Relaxed structures: TaW2Mo

The outermost plane of Mo on both faces of a (010) film of TaW2Mo was replaced by Ti, Nb or Ru. The film has 20 atoms in its cell. They relaxed, at the in-plane lattice that an earlier step gave it.

A (010) film of TaW2Mo, about 11 Å thick (on the ordered crystal's own axes), relaxed in PBEsol:
20
Lattice="3.1734 0 0 0 8.9722 0 0 0 21.9917" pbc="T T F"
Ta 1.587 4.479 6.486
W 0 2.181 6.602
Mo 0 6.772 6.587
W 1.587 8.964 6.563
Mo 1.587 2.262 8.747
W 0 4.476 8.724
W 1.587 6.688 8.734
Ta 0 8.97 8.768
W 0 2.217 10.996
Ta 1.587 4.491 10.996
Mo 0 6.739 10.996
W 1.587 8.959 10.996
Mo 1.587 2.262 13.245
Ta 0 8.97 13.223
W 0 4.476 13.268
W 1.587 6.688 13.258
W 0 2.181 15.39
Mo 0 6.772 15.404
W 1.587 8.964 15.429
Ta 1.587 4.479 15.505

A (010) film of TaW2Mo, about 11 Å thick (on the ordered crystal's own axes), with Ti for the outermost Mo, relaxed in PBEsol:
20
Lattice="3.1734 0 0 0 8.9722 0 0 0 22.0194" pbc="T T F"
Ta 1.587 4.411 6.512
W 1.587 0.071 6.573
W 0 2.174 6.631
Ti 0 6.793 6.578
W 0 4.481 8.732
Mo 1.587 2.262 8.786
W 1.587 6.682 8.771
Ta 0 8.955 8.775
W 0 2.21 11.01
Ta 1.587 4.481 11.01
Mo 0 6.735 11.01
W 1.587 8.962 11.01
Mo 1.587 2.262 13.233
W 1.587 6.682 13.248
Ta 0 8.955 13.244
W 0 4.481 13.288
W 1.587 0.071 15.447
W 0 2.174 15.388
Ti 0 6.793 15.441
Ta 1.587 4.411 15.508

A (010) film of TaW2Mo, about 11 Å thick (on the ordered crystal's own axes), with Nb for the outermost Mo, relaxed in PBEsol:
20
Lattice="3.1734 0 0 0 8.9722 0 0 0 22.0194" pbc="T T F"
Ta 1.587 4.423 6.501
Nb 0 6.778 6.499
W 1.587 0.051 6.568
W 0 2.18 6.617
W 0 4.478 8.734
Mo 1.587 2.263 8.78
W 1.587 6.687 8.753
Ta 0 8.964 8.777
W 0 2.214 11.01
Ta 1.587 4.489 11.01
Mo 0 6.736 11.01
W 1.587 8.961 11.01
Mo 1.587 2.263 13.24
Ta 0 8.964 13.242
W 0 4.478 13.286
W 1.587 6.687 13.266
W 0 2.18 15.402
W 1.587 0.051 15.452
Ta 1.587 4.423 15.519
Nb 0 6.778 15.521

A (010) film of TaW2Mo, about 11 Å thick (on the ordered crystal's own axes), with Ru for the outermost Mo, relaxed in PBEsol:
20
Lattice="3.1734 0 0 0 8.9722 0 0 0 22.0194" pbc="T T F"
Ta 1.587 4.496 6.505
W 1.587 0.019 6.568
W 0 2.183 6.593
Ru 0 6.751 6.729
Mo 1.587 2.259 8.75
W 0 4.467 8.74
Ta 0 0.002 8.77
W 1.587 6.681 8.776
W 0 2.213 11.01
Ta 1.587 4.482 11.01
Mo 0 6.735 11.01
W 1.587 8.956 11.01
Ta 0 0.002 13.249
W 1.587 6.681 13.243
Mo 1.587 2.259 13.269
W 0 4.467 13.279
Ru 0 6.751 15.291
W 0 2.183 15.427
W 1.587 0.019 15.452
Ta 1.587 4.496 15.515
